Crystal record: V6AlGa (Amm2)

V6AlGa was built from Ta3Al (Cmcm) by making a 1 + 1 superlattice of Al and Ga (001) planes (on the ordered crystal's own axes), then replacing Ta by V.

Method
We optimised the atoms and lattice with plane-wave r2SCAN in VASP, keeping the symmetry. For comparison we relaxed it with PBEsol (VASP) and the machine-learned potential SevenNet-0.

Computing times, on virtual CPUs of a shared Intel Xeon server
Method | k-points | One run
r2SCAN (VASP) | 8×7×7 | 2.8 min on 4 CPUs
PBEsol (VASP) | 8×7×7 | 1.8 min on 2 CPUs
LAK (VASP) | 8×7×7 | 2.8 min on 6 CPUs
SevenNet-0 | n/a | under 1 s on 1 CPU
One run is the wall time to compute the 8-atom cell from scratch, at fixed geometry with those k-points, plus any analysis of its bands, orbitals and charges, which differs between methods.

Optical values are for the mean permittivity over polarisations, from direct transitions, broadened by 0.1 eV or more, and lack excitons, local fields and phonons. They have a k-mesh of their own (12×10×10), which can leave them a few per cent off. Free electrons have Gaussian fillings of 0.2 eV here, and an assumed damping of 0.1 eV. In tests on known metals, the reflectance of orange or red light was typically 5 points off, but up to 30 in coloured ones such as copper and gold. In tests on known crystals, the index and extinction at 193 nm were typically 0.1 off, and at times 0.6. The density of states is a broadened average over interpolated bands, and can be 20% or more from the value at the Fermi level itself.

Structure
The crystal is orthorhombic (Amm2). Its primitive cell in JSON:
{"lattice_angstrom": [[0.0, 0.0, 4.2853], [5.2623, 0.0205, 0.0], [-2.1236, 4.8148, 0.0]], "species": ["Ga", "Al", "V", "V", "V", "V", "V", "V"], "fractional": [[0.75, 0.6517, 0.3483], [0.25, 0.347, 0.653], [0.75, 0.1336, 0.8664], [0.25, 0.8681, 0.1319], [0.75, 0.1427, 0.3572], [0.25, 0.8564, 0.6422], [0.25, 0.3578, 0.1436], [0.75, 0.6428, 0.8573]]}

Stability
At 0 K, SevenNet-0 finds it unstable against strain.

Properties
Property | r2SCAN | PBEsol | SevenNet-0
Formation energy (eV/atom) | −0.218 | −0.176 | −0.118
Volume per atom (Å³) | 13.60 | 13.33 | 14.00
Reflectance at 589 nm (%) | 53.6 | 56.0 | n/a
Refractive index at 589 nm | 3.65 | 3.97 | n/a
Extinction coefficient at 193 nm | 1.98 | 2.06 | n/a
Density of states at E_F (states/eV per atom) | 0.65 | 0.76 | n/a

It has no band gap in r2SCAN, and the states at the Fermi level are mainly V d.